Crystal record: CaCu2SiS4 (I-42m)

The starting structure is a calculated one from the Alexandria database (agm004773861).

Method
Structure relaxed by r2SCAN in our DFT code. Also run on that structure: G0W0@HSE06 (VASP). Relaxed separately: PBEsol (VASP).

Computing times, on virtual CPUs of a shared AMD EPYC server
Method | k-points | One run
r2SCAN (our DFT code) | 6×6×6 | 62 s on 1 CPU
r2SCAN (VASP) | 6×6×6 | not given
PBEsol (VASP) | 6×6×6 | not given
r2SCAN+D3(BJ)-ATM (our DFT code) | 6×6×6 | 53 s on 1 CPU
HSE06 (our DFT code) | 6×6×6 | 88 s on 4 CPUs
r2SCANh (VASP) | 3×3×3 | not given
G0W0@HSE06 (VASP) | 2×2×2 | not given
evGW0@r2SCAN (VASP) | 2×2×2 | not given
One run is the wall time to compute the 8-atom cell from scratch, at fixed geometry with those k-points, plus any analysis of its bands, orbitals and charges, which differs between methods. Semilocal runs correct the energies, forces and stresses of r2SCANh (VASP) for a coarse k-mesh, and a single run's time leaves them out.

The G0W0@HSE06 gap is rough, as its basis and k-mesh aren't fully converged. The formation energy's elemental references include the S8 molecule. A review of the runs doubts the band gap from G0W0@HSE06 (VASP) and evGW0@r2SCAN (VASP), as the k-mesh, or the interpolation on it, may be too coarse.

Structure
data_CaCu2SiS4
_symmetry_space_group_name_H-M 'I-42m'
_symmetry_Int_Tables_number 121
_cell_length_a 5.876
_cell_length_b 5.876
_cell_length_c 9.075
_cell_angle_alpha 90
_cell_angle_beta 90
_cell_angle_gamma 90
loop_
_atom_site_label
_atom_site_fract_x
_atom_site_fract_y
_atom_site_fract_z
Si1 0 0 0.5
S1 0.2936 0.2936 0.1386
Ca1 0 0 0
Cu1 0 0.5 0.25

Ca has 4 S at 2.75 Å; Cu has 4 S at 2.34 Å; Si has 4 S at 2.13 Å.

Properties
Property | r2SCAN | G0W0@HSE06 | PBEsol
Band gap (eV) | 2.11 | 3.06 | 1.75
Formation energy (eV/atom) | −1.021 | n/a | −0.895
Volume per atom (Å³) | 19.58 | n/a | 19.16
Harmonic-mean hole mass (m_e) | 0.85 | n/a | n/a

In r2SCAN the gap is indirect; the valence edge is mainly Cu d and S p. The self-consistent evGW0@r2SCAN in the program VASP gives a band gap of 2.80 eV.

Stability
At 0 K, r2SCAN finds no imaginary vibration at the zone centre, though the machine-learned potential SevenNet-0 finds it unstable, with imaginary vibration in a supercell of 64 atoms (down to 34i cm⁻¹).